Crystal record: In5Ga3S8 (Pm)

The starting structure is that of InS (Pnnm), with 3/8 of the In replaced by Ga in one ordered arrangement.

Method
We optimised the atoms and lattice with plane-wave PBEsol in VASP, keeping the symmetry. We then ran G0W0@PBEsol (VASP) and SCAN (GPAW) on the result.

Computing times, on virtual CPUs of a shared AMD EPYC server
Method | k-points | One run
PBEsol (VASP) | 6×7×1 | not given
SCAN (GPAW) | 6×7×1 | 8.9 min on 8 CPUs
r2SCANh (VASP) | 4×4×1 | not given
HSE06 (VASP) | 4×4×1 | not given
G0W0@PBEsol (VASP) | 3×4×1 | not given
evGW@r2SCAN (VASP) | 3×3×1 | not given
One run is the wall time to compute the 16-atom cell from scratch, at fixed geometry with those k-points, plus any analysis of its bands, orbitals and charges, which differs between methods. Semilocal runs correct the energies, forces and stresses of HSE06 (VASP) for a coarse k-mesh, and a single run's time leaves them out.

The G0W0@PBEsol k-mesh misses a band edge, which was reached by a step of 0.35 eV along the PBEsol bands. The formation energy's elemental references include the S8 molecule.

Structure
The crystal is monoclinic (Pm). Its primitive cell in extended XYZ format, in Å:
16
Lattice="4.3905 0 -0.009 0 3.823 0 -0.032 0 20.6476" pbc="T T T"
S 2.212 1.912 8.876
S 2.15 1.912 1.398
S 0 0 6.788
S 4.352 0 3.49
S 2.415 1.912 18.949
S 1.95 1.912 11.947
S 0.214 0 17.066
S 4.269 0 13.917
Ga 1.609 1.912 16.785
Ga 3.815 0 19.242
Ga 0.542 0 11.695
In 1.66 1.912 6.426
In 2.687 1.912 3.864
In 3.877 0 9.267
In 0.485 0 1.031
In 2.631 1.912 14.367

Properties
Property | Method and value
Band gap (eV) | PBEsol gives 1.07, G0W0@PBEsol gives 1.71, SCAN gives 1.41
Formation energy (eV/atom) | PBEsol gives −0.547
Volume per atom (Å³) | PBEsol gives 21.66
Harmonic-mean electron mass (m_e) | PBEsol gives 0.264

In PBEsol the gap is indirect; the valence edge is mainly S p. In GPAW, PBEsol gives a harmonic-mean electron mass of 0.637 m_e. evGW@r2SCAN tends to overestimate gaps. The self-consistent evGW@r2SCAN in the program VASP gives a band gap of 2.06 eV. MS0 in the program VASP has no result, as its relaxation didn't settle in 14 steps. The machine-learned potential MACE-MPA-0 has no result, as it relaxes the parent to another structure.